Relaxed structures: Pb4SnS4Te

Films of Pb4SnS4Te with (11-20) faces were cut to different thicknesses. Each has the bulk's composition, and bare surfaces. The in-plane lattice was held at the bulk's, and all atoms relaxed.

Pb4SnS4Te (R3m), relaxed in r2SCAN (VASP):
{"group": "R3m", "cell": {"a": 4.283, "c": 52.332}, "sites": [["Pb", "3a", 0, 0, 0.1996], ["Pb", "3a", 0, 0, 0.5978], ["Pb", "3a", 0, 0, 0.8015], ["Pb", "3a", 0, 0, 0.9958], ["S", "3a", 0, 0, 0.1021], ["S", "3a", 0, 0, 0.2969], ["S", "3a", 0, 0, 0.5003], ["S", "3a", 0, 0, 0.8986], ["Sn", "3a", 0, 0, 0.4056], ["Te", "3a", 0, 0, 0.7019]]}

The (11-20) surface of Pb4SnS4Te (R3m), 4.2 Å film, relaxed in r2SCAN (VASP):
20
Lattice="17.6236 -0.001 0 -1.0402 7.3441 0 0 0 15.114" pbc="T T F"
Te 1.549 1.584 6.397
Pb 6.893 1.975 6.431
Pb 13.989 0.77 6.474
Pb 17.025 3.91 6.546
Pb 9.914 5.056 6.486
Sn 2.823 6.268 6.604
S 11.808 3.057 6.967
S 4.653 4.319 7.045
S 14.846 6.108 6.993
S 7.71 7.342 6.986
S 5.173 0.647 8.069
S 15.366 2.436 8.121
S 8.23 3.67 8.128
S 11.288 6.729 8.147
Sn 3.343 2.596 8.51
Pb 17.545 0.238 8.568
Pb 10.434 1.384 8.628
Pb 13.468 4.442 8.64
Te 1.028 5.256 8.717
Pb 6.373 5.647 8.683

The (11-20) surface of Pb4SnS4Te (R3m), 4.2 Å film, relaxed in PBEsol (VASP):
20
Lattice="17.4064 0.0001 0 -1.0269 7.2505 0 0 0 15.114" pbc="T T F"
Te 1.588 1.503 6.363
Pb 13.777 0.83 6.513
Pb 6.74 1.99 6.486
Pb 9.742 5.041 6.514
Pb 16.796 3.854 6.609
Sn 2.751 6.264 6.631
S 11.7 2.994 6.937
S 4.64 4.205 6.946
S 14.702 5.991 6.908
S 7.651 7.207 6.95
S 5.154 0.58 8.168
S 15.215 2.366 8.206
S 8.164 3.581 8.164
S 11.186 6.619 8.177
Pb 17.31 0.229 8.505
Sn 3.264 2.639 8.483
Pb 10.256 1.416 8.6
Pb 13.264 4.455 8.601
Pb 6.227 5.615 8.628
Te 1.074 5.129 8.751

The (11-20) surface of Pb4SnS4Te (R3m), 6.3 Å film, relaxed in r2SCAN (VASP):
30
Lattice="17.6236 -0.001 0 -1.0402 7.3441 0 0 0 17.228" pbc="T T F"
Te 1.466 1.646 6.309
S 8.687 0.182 6.61
Pb 14.039 0.551 6.62
Pb 6.922 1.978 6.605
S 11.72 3.129 6.622
Pb 17.007 3.545 6.562
Pb 9.975 4.927 6.609
S 14.752 6.093 6.643
Sn 3.132 6.449 6.567
S 4.565 4.52 6.738
Pb 17.454 0.059 8.614
S 5.279 0.717 8.614
Pb 10.393 1.449 8.614
S 15.386 2.183 8.614
Sn 3.165 2.974 8.614
S 8.294 3.612 8.614
Pb 13.417 4.399 8.614
Te 1.125 5.268 8.614
Pb 6.391 5.87 8.614
S 11.314 6.56 8.614
S 4.565 4.52 10.49
S 8.687 0.182 10.618
Pb 14.039 0.551 10.608
Pb 6.922 1.978 10.623
S 11.72 3.129 10.606
Pb 9.975 4.927 10.619
S 14.752 6.093 10.585
Pb 17.007 3.545 10.666
Sn 3.132 6.449 10.661
Te 1.466 1.646 10.919

The (11-20) surface of Pb4SnS4Te (R3m), 6.3 Å film, relaxed in PBEsol (VASP):
30
Lattice="17.4064 0.0001 0 -1.0269 7.2505 0 0 0 17.228" pbc="T T F"
Te 1.479 1.599 6.357
S 8.59 0.165 6.629
Pb 13.859 0.553 6.646
Pb 6.827 1.973 6.621
S 11.585 3.072 6.642
Pb 16.78 3.503 6.598
Pb 9.835 4.881 6.639
Sn 3.069 6.413 6.596
S 4.507 4.462 6.74
S 14.59 5.988 6.658
Pb 17.251 0.047 8.614
S 5.21 0.742 8.614
Pb 10.262 1.426 8.614
S 15.203 2.159 8.614
Sn 3.152 2.927 8.614
S 8.185 3.57 8.614
Pb 13.252 4.335 8.614
Te 1.107 5.186 8.614
Pb 6.294 5.792 8.614
S 11.182 6.482 8.614
S 4.507 4.462 10.488
S 8.59 0.165 10.599
Pb 13.859 0.553 10.582
Pb 6.827 1.973 10.607
S 11.585 3.072 10.585
Pb 16.78 3.503 10.63
Pb 9.835 4.881 10.589
S 14.59 5.988 10.57
Sn 3.069 6.413 10.632
Te 1.479 1.599 10.871

The (11-20) surface of Pb4SnS4Te (R3m), 8.5 Å film, relaxed in r2SCAN (VASP):
40
Lattice="17.6236 -0.001 0 -1.0402 7.3441 0 0 0 19.3419" pbc="T T F"
Te 1.559 1.576 6.176
Pb 6.96 2.001 6.331
Pb 16.929 3.747 6.32
Sn 2.973 6.351 6.32
Pb 13.984 0.706 6.424
Pb 9.926 5.025 6.442
S 4.717 4.417 6.701
S 14.782 6.012 6.703
S 8.761 0.014 6.825
S 11.79 3.04 6.81
S 5.192 0.695 7.95
S 15.398 2.349 8.123
S 8.22 3.688 8.139
Sn 3.316 2.768 8.218
S 11.288 6.692 8.159
Pb 17.534 0.141 8.321
Te 1.059 5.207 8.318
Pb 10.387 1.438 8.545
Pb 13.448 4.443 8.504
Pb 6.276 5.777 8.531
Pb 13.968 0.771 10.838
Pb 6.796 2.105 10.811
Pb 9.867 5.11 10.797
Te 1.579 1.535 11.024
Pb 17.014 3.813 11.021
Sn 2.796 6.44 11.123
S 8.74 0.016 11.203
S 11.808 3.02 11.183
S 14.878 6.021 11.219
S 4.672 4.367 11.392
S 8.241 3.686 12.517
S 11.27 6.712 12.532
S 5.237 0.745 12.641
S 15.302 2.34 12.639
Pb 10.446 1.353 12.9
Pb 13.464 4.378 12.917
Pb 17.449 0.075 13.022
Sn 3.493 2.679 13.022
Pb 6.44 5.673 13.011
Te 1.039 5.248 13.166

The (11-20) surface of Pb4SnS4Te (R3m), 8.5 Å film, relaxed in PBEsol (VASP):
40
Lattice="17.4064 0.0001 0 -1.0269 7.2505 0 0 0 19.3419" pbc="T T F"
Te 1.576 1.515 6.264
Pb 13.789 0.738 6.542
Pb 6.798 1.991 6.499
Pb 16.7 3.681 6.457
Pb 9.781 4.99 6.531
Sn 2.939 6.366 6.494
S 4.679 4.35 6.741
S 14.614 5.889 6.688
S 8.682 0.004 6.812
S 11.672 2.97 6.806
S 5.152 0.667 8.243
S 8.153 3.616 8.249
S 15.23 2.29 8.291
Sn 3.255 2.799 8.318
S 11.172 6.584 8.268
Pb 17.276 0.105 8.353
Te 1.07 5.117 8.437
Pb 13.253 4.405 8.528
Pb 10.235 1.441 8.559
Pb 6.202 5.737 8.565
Pb 13.766 0.78 10.814
Pb 6.715 2.112 10.777
Pb 9.722 5.066 10.782
Te 1.583 1.491 10.905
Pb 16.763 3.731 10.989
Sn 2.742 6.424 11.024
S 11.686 2.959 11.073
S 4.638 4.293 11.099
S 14.716 5.915 11.051
S 7.64 7.241 11.093
S 8.168 3.629 12.53
S 11.158 6.595 12.536
S 5.193 0.725 12.601
S 15.127 2.264 12.654
Pb 10.294 1.365 12.811
Sn 3.453 2.741 12.848
Pb 13.276 4.364 12.8
Pb 6.284 5.616 12.843
Pb 17.213 0.056 12.885
Te 1.063 5.141 13.078
